Relaxed structures: PdIn

In PdIn, one In atom in 16 was replaced by Ca or Sc. All runs used one cell of 32 atoms, in which the atoms and the lattice relaxed.

Ca substituting for In in PdIn (Pm-3m), 1 in 16, relaxed in r2SCAN (our DFT code):
{"group": "Fm-3m", "cell": {"a": 13.115}, "sites": [["Ca", "4b", 0, 0, 0.5], ["In", "4a", 0, 0, 0], ["In", "8c", 0.25, 0.25, 0.25], ["In", "24d", 0, 0.25, 0.25], ["In", "24e", 0, 0, 0.2511], ["Pd", "32f", 0.1246, 0.1246, 0.1246], ["Pd", "32f", 0.1291, 0.1291, 0.3709]]}

Ca substituting for In in PdIn (Pm-3m), 1 in 16, relaxed in PBEsol (our DFT code):
{"group": "Fm-3m", "cell": {"a": 13.03}, "sites": [["Ca", "4b", 0, 0, 0.5], ["In", "4a", 0, 0, 0], ["In", "8c", 0.25, 0.25, 0.25], ["In", "24d", 0, 0.25, 0.25], ["In", "24e", 0, 0, 0.2515], ["Pd", "32f", 0.1246, 0.1246, 0.1246], ["Pd", "32f", 0.129, 0.129, 0.371]]}

Ca substituting for In in PdIn (Pm-3m), 1 in 16, relaxed in BEEF-vdW (VASP):
{"group": "Fm-3m", "cell": {"a": 13.384}, "sites": [["Ca", "4b", 0, 0, 0.5], ["In", "4a", 0, 0, 0], ["In", "8c", 0.25, 0.25, 0.25], ["In", "24d", 0, 0.25, 0.25], ["In", "24e", 0, 0, 0.2512], ["Pd", "32f", 0.1246, 0.1246, 0.1246], ["Pd", "32f", 0.1289, 0.1289, 0.3711]]}

Ca substituting for In in PdIn (Pm-3m), 1 in 16, relaxed in r2SCAN+SOC (our DFT code):
{"group": "Fm-3m", "cell": {"a": 13.112}, "sites": [["Ca", "4b", 0, 0, 0.5], ["In", "4a", 0, 0, 0], ["In", "8c", 0.25, 0.25, 0.25], ["In", "24d", 0, 0.25, 0.25], ["In", "24e", 0, 0, 0.2509], ["Pd", "32f", 0.1247, 0.1247, 0.1247], ["Pd", "32f", 0.1291, 0.1291, 0.3709]]}

Ca substituting for In in PdIn (Pm-3m), 1 in 16, relaxed in HSE06 (our DFT code):
{"group": "Fm-3m", "cell": {"a": 13.129}, "sites": [["Ca", "4b", 0, 0, 0.5], ["In", "4a", 0, 0, 0], ["In", "8c", 0.25, 0.25, 0.25], ["In", "24d", 0, 0.25, 0.25], ["In", "24e", 0, 0, 0.2502], ["Pd", "32f", 0.1249, 0.1249, 0.1249], ["Pd", "32f", 0.1289, 0.1289, 0.3711]]}

Ca substituting for In in PdIn (Pm-3m), 1 in 16, relaxed in HISS (our DFT code):
{"group": "Fm-3m", "cell": {"a": 13.087}, "sites": [["Ca", "4b", 0, 0, 0.5], ["In", "4a", 0, 0, 0], ["In", "8c", 0.25, 0.25, 0.25], ["In", "24d", 0, 0.25, 0.25], ["In", "24e", 0, 0, 0.2496], ["Pd", "32f", 0.1251, 0.1251, 0.1251], ["Pd", "32f", 0.1287, 0.1287, 0.3713]]}

Sc substituting for In in PdIn (Pm-3m), 1 in 16, relaxed in r2SCAN (our DFT code):
{"group": "Fm-3m", "cell": {"a": 13.07}, "sites": [["In", "4a", 0, 0, 0], ["In", "8c", 0.25, 0.25, 0.25], ["In", "24d", 0, 0.25, 0.25], ["In", "24e", 0, 0, 0.2506], ["Pd", "32f", 0.1243, 0.1243, 0.3757], ["Pd", "32f", 0.1252, 0.1252, 0.1252], ["Sc", "4b", 0, 0, 0.5]]}

Sc substituting for In in PdIn (Pm-3m), 1 in 16, relaxed in PBEsol (our DFT code):
{"group": "Fm-3m", "cell": {"a": 12.987}, "sites": [["In", "4a", 0, 0, 0], ["In", "8c", 0.25, 0.25, 0.25], ["In", "24d", 0, 0.25, 0.25], ["In", "24e", 0, 0, 0.2508], ["Pd", "32f", 0.1243, 0.1243, 0.3757], ["Pd", "32f", 0.1252, 0.1252, 0.1252], ["Sc", "4b", 0, 0, 0.5]]}

Sc substituting for In in PdIn (Pm-3m), 1 in 16, relaxed in BEEF-vdW (VASP):
{"group": "Fm-3m", "cell": {"a": 13.318}, "sites": [["In", "4a", 0, 0, 0], ["In", "8c", 0.25, 0.25, 0.25], ["In", "24d", 0, 0.25, 0.25], ["In", "24e", 0, 0, 0.2508], ["Pd", "32f", 0.1236, 0.1236, 0.3764], ["Pd", "32f", 0.1252, 0.1252, 0.1252], ["Sc", "4b", 0, 0, 0.5]]}

Sc substituting for In in PdIn (Pm-3m), 1 in 16, relaxed in r2SCAN+SOC (our DFT code):
{"group": "Fm-3m", "cell": {"a": 13.066}, "sites": [["In", "4a", 0, 0, 0], ["In", "8c", 0.25, 0.25, 0.25], ["In", "24d", 0, 0.25, 0.25], ["In", "24e", 0, 0, 0.2505], ["Pd", "32f", 0.1243, 0.1243, 0.3757], ["Pd", "32f", 0.1253, 0.1253, 0.1253], ["Sc", "4b", 0, 0, 0.5]]}

Sc substituting for In in PdIn (Pm-3m), 1 in 16, relaxed in HSE06 (our DFT code):
{"group": "Fm-3m", "cell": {"a": 13.082}, "sites": [["In", "4a", 0, 0, 0], ["In", "8c", 0.25, 0.25, 0.25], ["In", "24d", 0, 0.25, 0.25], ["In", "24e", 0, 0, 0.2501], ["Pd", "32f", 0.1241, 0.1241, 0.3759], ["Pd", "32f", 0.1253, 0.1253, 0.1253], ["Sc", "4b", 0, 0, 0.5]]}

Sc substituting for In in PdIn (Pm-3m), 1 in 16, relaxed in HISS (our DFT code):
{"group": "Fm-3m", "cell": {"a": 13.04}, "sites": [["In", "4a", 0, 0, 0], ["In", "8c", 0.25, 0.25, 0.25], ["In", "24d", 0, 0.25, 0.25], ["In", "24e", 0, 0, 0.2498], ["Pd", "32f", 0.1242, 0.1242, 0.3758], ["Pd", "32f", 0.1253, 0.1253, 0.1253], ["Sc", "4b", 0, 0, 0.5]]}
